Relaxed structures: CaPt5

In CaPt5, every Pt atom was replaced by Li, Ni, Cu or Zn. Each began in the structure of CaPt5, and the atoms and the lattice relaxed within its symmetry.

CaZn5 (P6/mmm), held on the lattice of CaPt5, relaxed in PBE (VASP):
{"group": "P6/mmm", "cell": {"a": 5.39, "c": 4.421}, "sites": [["Ca", "1a", 0, 0, 0], ["Zn", "2c", "1/3", "2/3", 0], ["Zn", "3g", 0, 0.5, 0.5]]}
